Relaxed structures: AgGaSe2

In AgGaSe2, every Ag atom was replaced by Li, Cu or Au. Each began in the structure of AgGaSe2, and the atoms and the lattice relaxed within its symmetry.

AgGaSe2 (P-4m2), relaxed in BEEF-vdW (VASP):
{"group": "P-4m2", "cell": {"a": 4.041, "c": 6.477}, "sites": [["Ag", "1a", 0, 0, 0], ["Ga", "1c", 0.5, 0.5, 0.5], ["Se", "2g", 0, 0.5, 0.2756]]}

AgGaSe2 (P-4m2), relaxed in PBEsol+D3(BJ) (GPAW):
{"group": "P-4m2", "cell": {"a": 3.929, "c": 6.146}, "sites": [["Ag", "1a", 0, 0, 0], ["Ga", "1c", 0.5, 0.5, 0.5], ["Se", "2g", 0, 0.5, 0.2675]]}

AgGaSe2 (P-4m2), relaxed in rev-vdW-DF2 (CP2K):
{"group": "P-4m2", "cell": {"a": 4.017, "c": 6.35}, "sites": [["Ag", "1a", 0, 0, 0], ["Ga", "1c", 0.5, 0.5, 0.5], ["Se", "2g", 0, 0.5, 0.271]]}

LiGaSe2 (P-4m2), relaxed in BEEF-vdW (VASP):
{"group": "P-4m2", "cell": {"a": 3.976, "c": 6.043}, "sites": [["Ga", "1c", 0.5, 0.5, 0.5], ["Li", "1a", 0, 0, 0], ["Se", "2g", 0, 0.5, 0.2568]]}

LiGaSe2 (P-4m2), relaxed in HISS (our DFT code):
{"group": "P-4m2", "cell": {"a": 3.885, "c": 6.029}, "sites": [["Ga", "1c", 0.5, 0.5, 0.5], ["Li", "1a", 0, 0, 0], ["Se", "2g", 0, 0.5, 0.2633]]}

CuGaSe2 (P-4m2), relaxed in BEEF-vdW (VASP):
{"group": "P-4m2", "cell": {"a": 4.016, "c": 5.762}, "sites": [["Cu", "1a", 0, 0, 0], ["Ga", "1c", 0.5, 0.5, 0.5], ["Se", "2g", 0, 0.5, 0.243]]}

CuGaSe2 (P-4m2), relaxed in HISS (our DFT code):
{"group": "P-4m2", "cell": {"a": 3.905, "c": 5.708}, "sites": [["Cu", "1a", 0, 0, 0], ["Ga", "1c", 0.5, 0.5, 0.5], ["Se", "2g", 0, 0.5, 0.2497]]}

AuGaSe2 (P-4m2), unstable to distortion according to a learned potential, relaxed in BEEF-vdW (VASP):
{"group": "P-4m2", "cell": {"a": 4.083, "c": 6.303}, "sites": [["Au", "1a", 0, 0, 0], ["Ga", "1c", 0.5, 0.5, 0.5], ["Se", "2g", 0, 0.5, 0.2693]]}

AuGaSe2 (P-4m2), unstable to distortion according to a learned potential, relaxed in PBEsol+D3(BJ) (GPAW):
{"group": "P-4m2", "cell": {"a": 3.986, "c": 5.992}, "sites": [["Au", "1a", 0, 0, 0], ["Ga", "1c", 0.5, 0.5, 0.5], ["Se", "2g", 0, 0.5, 0.2639]]}

AuGaSe2 (P-4m2), unstable to distortion according to a learned potential, relaxed in HISS (our DFT code):
{"group": "P-4m2", "cell": {"a": 3.968, "c": 6.144}, "sites": [["Au", "1a", 0, 0, 0], ["Ga", "1c", 0.5, 0.5, 0.5], ["Se", "2g", 0, 0.5, 0.2725]]}

AuGaSe2 (P-4m2), unstable to distortion according to a learned potential, relaxed in HSE06 (VASP):
{"group": "P-4m2", "cell": {"a": 4.009, "c": 6.142}, "sites": [["Au", "1a", 0, 0, 0], ["Ga", "1c", 0.5, 0.5, 0.5], ["Se", "2g", 0, 0.5, 0.2695]]}

AuGaSe2 (P-4m2), unstable to distortion according to a learned potential, relaxed in rev-vdW-DF2 (CP2K):
{"group": "P-4m2", "cell": {"a": 4.075, "c": 6.135}, "sites": [["Au", "1a", 0, 0, 0], ["Ga", "1c", 0.5, 0.5, 0.5], ["Se", "2g", 0, 0.5, 0.2638]]}

AuGaSe2 (P-4m2), held on the lattice of AgGaSe2, relaxed in BEEF-vdW (VASP):
{"group": "P-4m2", "cell": {"a": 4.041, "c": 6.477}, "sites": [["Au", "1a", 0, 0, 0], ["Ga", "1c", 0.5, 0.5, 0.5], ["Se", "2g", 0, 0.5, 0.2708]]}

AuGaSe2 (P-4m2), held on the lattice of AgGaSe2, relaxed in HISS (our DFT code):
{"group": "P-4m2", "cell": {"a": 3.936, "c": 6.369}, "sites": [["Au", "1a", 0, 0, 0], ["Ga", "1c", 0.5, 0.5, 0.5], ["Se", "2g", 0, 0.5, 0.2744]]}

AuGaSe2 (P-4m2), held on the lattice of AgGaSe2, relaxed in HSE06 (VASP):
{"group": "P-4m2", "cell": {"a": 3.965, "c": 6.366}, "sites": [["Au", "1a", 0, 0, 0], ["Ga", "1c", 0.5, 0.5, 0.5], ["Se", "2g", 0, 0.5, 0.2712]]}
